Relaxed structures: TiTaB3

One point defect at a time was put into TiTaB3: B vacancy (site 3 of 3); Ta-on-Ti antisite; Ta vacancy. The perfect cell has 50 atoms. Its lattice was held, and the atoms relaxed.

A neutral B vacancy (site 3 of 3) in TiTaB3 (Cmcm), 50-atom cell, relaxed in r2SCAN:
49
Lattice="-3.2577 0 -6.1535 6.5154 0 -3.0767 -1.6288 -9.6008 -3.0767" pbc="T T T"
Ti 1.629 -8.302 -11.538
B 0.001 -9.165 -9.995
B 0.006 -7.429 -9.983
Ta 1.656 -5.725 -9.994
Ti -1.631 -8.297 -8.465
Ti 1.638 -8.3 -8.459
B -3.262 -6.493 -8.479
B 0.035 -6.484 -8.45
Ta -0.003 -3.895 -8.457
Ta 3.258 -3.833 -8.461
B 1.619 -2.167 -8.457
B 1.625 -0.436 -8.456
B -3.254 -7.431 -6.962
B -3.257 -9.154 -6.925
B 0 -9.163 -6.923
B 3.257 -9.154 -6.921
B 0 -7.427 -6.923
B 3.254 -7.431 -6.884
Ta -1.65 -5.722 -6.926
Ta 1.65 -5.722 -6.919
B -1.629 -3.116 -6.926
B 1.629 -3.116 -6.919
Ti 0 -1.304 -6.923
Ti 3.261 -1.296 -6.92
Ti -1.638 -8.3 -5.386
Ti 1.631 -8.297 -5.38
B -0.035 -6.484 -5.395
B 3.262 -6.493 -5.366
Ta 0.003 -3.895 -5.388
Ta 3.265 -3.898 -5.38
B -1.619 -2.167 -5.388
B 1.631 -2.175 -5.383
B 4.887 -2.172 -5.384
B -1.625 -0.436 -5.39
B 1.634 -0.435 -5.382
B 4.887 -0.429 -5.384
B -0.001 -9.165 -3.85
B -0.006 -7.429 -3.863
Ta -1.656 -5.725 -3.851
Ta 1.629 -5.726 -3.846
B -1.628 -3.112 -3.848
B 1.629 -3.121 -3.846
B 4.886 -3.112 -3.844
Ti -0.001 -1.3 -3.846
Ti 3.259 -1.3 -3.845
Ta -0.007 -3.898 -2.312
B 1.627 -2.175 -2.308
B 1.623 -0.435 -2.31
Ti -0.003 -1.296 -0.772

A neutral B vacancy (site 3 of 3) in TiTaB3 (Cmcm), 50-atom cell, relaxed in PBEsol:
49
Lattice="-3.2329 0 -6.1355 6.4659 0 -3.0677 -1.6165 -9.5718 -3.0677" pbc="T T T"
Ti 1.616 -8.278 -11.504
B 0.001 -9.138 -9.967
B 0.006 -7.405 -9.954
Ta 1.644 -5.706 -9.964
B -3.238 -6.472 -8.453
Ti -1.618 -8.273 -8.44
Ti 1.624 -8.276 -8.435
B 0.031 -6.462 -8.425
Ta -0.003 -3.884 -8.433
Ta 3.233 -3.825 -8.436
B 1.606 -2.161 -8.433
B 1.613 -0.434 -8.432
B -3.232 -9.128 -6.903
B 0 -9.136 -6.902
B 3.232 -9.128 -6.901
B -3.229 -7.409 -6.937
B 0 -7.403 -6.902
B 3.229 -7.409 -6.868
Ta -1.64 -5.703 -6.903
Ta 1.64 -5.703 -6.902
B -1.617 -3.108 -6.906
B 1.617 -3.108 -6.899
Ti 0 -1.299 -6.902
Ti 3.235 -1.292 -6.9
Ti -1.624 -8.276 -5.37
Ti 1.618 -8.273 -5.365
B -0.031 -6.462 -5.379
B 3.238 -6.472 -5.352
Ta 0.003 -3.884 -5.372
Ta 3.239 -3.887 -5.364
B -1.606 -2.161 -5.372
B 1.618 -2.169 -5.368
B 4.849 -2.166 -5.369
B -1.613 -0.434 -5.373
B 1.622 -0.432 -5.366
B 4.849 -0.427 -5.369
B -0.006 -7.405 -3.851
B -0.001 -9.138 -3.838
Ta -1.644 -5.706 -3.841
Ta 1.616 -5.707 -3.835
B -1.615 -3.103 -3.836
B 1.616 -3.112 -3.835
B 4.848 -3.103 -3.833
Ti -0.001 -1.296 -3.835
Ti 3.234 -1.296 -3.834
Ta -0.006 -3.887 -2.306
B 1.615 -2.169 -2.302
B 1.611 -0.432 -2.303
Ti -0.002 -1.292 -0.769

A neutral Ta-on-Ti antisite in TiTaB3 (Cmcm), 50-atom cell, relaxed in r2SCAN:
50
Lattice="-3.2577 0 -6.1535 6.5154 0 -3.0767 -1.6288 -9.6008 -3.0767" pbc="T T T"
Ti 1.629 -8.293 -11.539
B -0.015 -9.172 -10.007
B -0.015 -7.421 -10.007
Ta 1.629 -5.707 -10.002
Ti -1.628 -8.292 -8.462
Ta 1.629 -8.293 -8.461
B -3.258 -6.477 -8.464
B -0.013 -6.465 -8.461
B 3.271 -6.465 -8.461
Ta 0.001 -3.89 -8.461
Ta 3.256 -3.89 -8.461
B 1.629 -2.177 -8.461
B 1.629 -0.439 -8.461
B -3.244 -9.171 -6.932
B -0.014 -9.171 -6.914
B 3.272 -9.172 -6.915
B -3.244 -7.421 -6.932
B -0.014 -7.421 -6.913
B 3.273 -7.421 -6.915
Ta -1.629 -5.706 -6.923
Ta 1.629 -5.707 -6.92
B -1.629 -3.122 -6.923
B 1.628 -3.123 -6.923
Ti -0.002 -1.31 -6.923
Ti 3.258 -1.312 -6.925
Ti -1.63 -8.292 -5.383
Ti 1.629 -8.293 -5.383
B 0.001 -6.477 -5.381
B 3.258 -6.474 -5.384
Ta 0 -3.889 -5.384
Ta 3.258 -3.89 -5.384
B -1.629 -2.175 -5.385
B 1.628 -2.178 -5.384
B 4.887 -2.178 -5.384
B -1.629 -0.436 -5.388
B 1.613 -0.444 -5.384
B 4.902 -0.444 -5.385
B 0 -9.167 -3.846
B 0 -7.426 -3.846
Ta -1.627 -5.708 -3.846
Ta 1.627 -5.708 -3.846
B -1.629 -3.123 -3.847
B 1.629 -3.123 -3.845
B 4.887 -3.123 -3.845
Ti 0 -1.312 -3.846
Ti 3.258 -1.312 -3.844
Ta 0 -3.889 -2.307
B 1.629 -2.175 -2.307
B 1.629 -0.436 -2.304
Ti 0.002 -1.31 -0.769

A neutral Ta-on-Ti antisite in TiTaB3 (Cmcm), 50-atom cell, relaxed in PBEsol:
50
Lattice="-3.2329 0 -6.1355 6.4659 0 -3.0677 -1.6165 -9.5718 -3.0677" pbc="T T T"
Ti 1.617 -8.269 -11.505
B -0.016 -9.145 -9.978
B -0.016 -7.398 -9.979
Ta 1.616 -5.688 -9.973
Ti -1.617 -8.268 -8.438
Ta 1.616 -8.269 -8.436
B -3.233 -6.456 -8.439
B -0.014 -6.445 -8.436
B 3.247 -6.445 -8.436
Ta 0.001 -3.879 -8.437
Ta 3.232 -3.879 -8.436
B 1.616 -2.171 -8.436
B 1.616 -0.437 -8.436
B -3.218 -9.145 -6.911
B -0.015 -9.145 -6.894
B 3.249 -9.145 -6.895
B -3.218 -7.398 -6.912
B -0.015 -7.398 -6.893
B 3.249 -7.398 -6.894
Ta -1.616 -5.688 -6.902
Ta 1.617 -5.688 -6.9
B -1.616 -3.113 -6.902
B 1.616 -3.114 -6.903
Ti -0.002 -1.306 -6.903
Ti 3.233 -1.307 -6.904
Ti -1.616 -8.268 -5.367
Ti 1.616 -8.269 -5.368
B 0 -6.456 -5.365
B 3.233 -6.454 -5.369
Ta 0 -3.879 -5.369
Ta 3.233 -3.879 -5.369
B -1.617 -2.17 -5.369
B 1.615 -2.173 -5.369
B 4.85 -2.173 -5.368
B -1.617 -0.434 -5.372
B 1.599 -0.442 -5.368
B 4.867 -0.442 -5.369
B 0 -9.14 -3.835
B 0 -7.403 -3.835
Ta -1.614 -5.689 -3.834
Ta 1.614 -5.689 -3.835
B -1.616 -3.114 -3.835
B 1.616 -3.114 -3.834
B 4.85 -3.114 -3.834
Ti 0 -1.307 -3.835
Ti 3.233 -1.307 -3.833
Ta 0 -3.879 -2.301
B 1.617 -2.17 -2.3
B 1.617 -0.434 -2.297
Ti 0.002 -1.306 -0.766

A neutral Ta vacancy in TiTaB3 (Cmcm), 50-atom cell, relaxed in r2SCAN:
49
Lattice="-3.2577 0 -6.1535 6.5154 0 -3.0767 -1.6288 -9.6008 -3.0767" pbc="T T T"
Ti 1.629 -8.286 -11.538
B 0.001 -9.164 -10.007
B 0.011 -7.408 -10.001
Ta 1.647 -5.686 -9.973
Ti -1.623 -8.28 -8.458
Ti 1.637 -8.307 -8.457
B 3.258 -6.559 -8.461
B -3.269 -6.454 -8.463
B -0.01 -6.463 -8.452
Ta -0.013 -3.879 -8.452
B 1.661 -2.216 -8.464
B 1.632 -0.453 -8.459
Ta 1.655 -5.685 -6.956
B -3.264 -9.183 -6.931
B 0 -9.159 -6.923
B 3.264 -9.183 -6.914
B -3.261 -7.437 -6.924
B 0 -7.4 -6.923
B 3.261 -7.437 -6.921
Ta -1.655 -5.685 -6.889
B -1.648 -3.121 -6.905
B 1.648 -3.121 -6.94
Ti 0 -1.309 -6.923
Ti 3.253 -1.325 -6.941
Ti -1.637 -8.307 -5.388
Ti 1.623 -8.28 -5.387
B 0.01 -6.463 -5.393
B 3.269 -6.454 -5.382
Ta 0.013 -3.879 -5.394
Ta 3.259 -3.892 -5.389
B -1.661 -2.216 -5.382
B 1.627 -2.172 -5.393
B 4.887 -2.187 -5.384
B -1.632 -0.453 -5.386
B 1.632 -0.43 -5.388
B 4.887 -0.449 -5.384
Ta -1.647 -5.686 -3.872
B -1.646 -3.125 -3.86
Ti 3.26 -1.308 -3.851
B -0.001 -9.164 -3.838
B -0.011 -7.408 -3.844
Ta 1.629 -5.697 -3.846
B 1.629 -3.107 -3.846
B 4.904 -3.125 -3.832
Ti -0.003 -1.308 -3.841
Ta -0.001 -3.892 -2.302
B 1.631 -2.172 -2.299
B 1.626 -0.43 -2.304
Ti 0.004 -1.325 -0.75

A neutral Ta vacancy in TiTaB3 (Cmcm), 50-atom cell, relaxed in PBEsol:
49
Lattice="-3.2329 0 -6.1355 6.4659 0 -3.0677 -1.6165 -9.5718 -3.0677" pbc="T T T"
Ti 1.616 -8.263 -11.504
B 0.001 -9.137 -9.977
B 0.011 -7.385 -9.971
Ta 1.636 -5.668 -9.942
Ti -1.611 -8.257 -8.434
Ti 1.624 -8.282 -8.432
B 3.233 -6.545 -8.436
B -3.245 -6.434 -8.439
B -0.009 -6.441 -8.427
Ta -0.013 -3.867 -8.426
B 1.653 -2.209 -8.439
B 1.622 -0.452 -8.434
B -3.24 -9.155 -6.911
B 3.24 -9.155 -6.894
B 0 -9.131 -6.902
B -3.236 -7.414 -6.906
B 0 -7.376 -6.902
B 3.236 -7.414 -6.899
Ta -1.644 -5.667 -6.869
Ta 1.644 -5.667 -6.936
B -1.638 -3.114 -6.885
B 1.638 -3.114 -6.919
Ti 0 -1.306 -6.902
Ti 3.229 -1.317 -6.918
Ti -1.624 -8.282 -5.373
Ti 1.611 -8.257 -5.371
B 0.009 -6.441 -5.378
B 3.245 -6.434 -5.366
Ta 0.013 -3.867 -5.378
Ta 3.235 -3.88 -5.37
B -1.653 -2.209 -5.366
B 1.616 -2.167 -5.378
B 4.849 -2.181 -5.369
B -1.622 -0.452 -5.371
B 1.619 -0.428 -5.372
B 4.849 -0.445 -5.369
Ta -1.636 -5.668 -3.862
B -0.001 -9.137 -3.827
B -0.011 -7.385 -3.834
Ta 1.616 -5.679 -3.835
B -1.636 -3.118 -3.849
B 1.616 -3.098 -3.835
B 4.869 -3.118 -3.82
Ti -0.004 -1.303 -3.831
Ti 3.237 -1.303 -3.839
Ta -0.002 -3.88 -2.3
B 1.617 -2.167 -2.292
B 1.614 -0.428 -2.298
Ti 0.004 -1.317 -0.752
